Relaxed structures: AuInTe2

In AuInTe2, every Te atom was replaced by S or Se. Each began in the structure of AuInTe2, and the atoms and the lattice relaxed within its symmetry.

AuInS2 (P3m1), unstable to distortion according to a learned potential, relaxed in PBE (GPAW) (doubtful):
{"group": "P3m1", "cell": {"a": 4.18, "c": 7.031}, "sites": [["Au", "1c", "2/3", "1/3", 0.9279], ["In", "1a", 0, 0, 0.5349], ["S", "1a", 0, 0, 0.8921], ["S", "1c", "2/3", "1/3", 0.3968]]}

AuInSe2 (P3m1), unstable to distortion according to a learned potential, relaxed in PBE (GPAW) (doubtful):
{"group": "P3m1", "cell": {"a": 4.372, "c": 7.179}, "sites": [["Au", "1c", "2/3", "1/3", 0.9374], ["In", "1a", 0, 0, 0.5316], ["Se", "1a", 0, 0, 0.8993], ["Se", "1c", "2/3", "1/3", 0.3833]]}
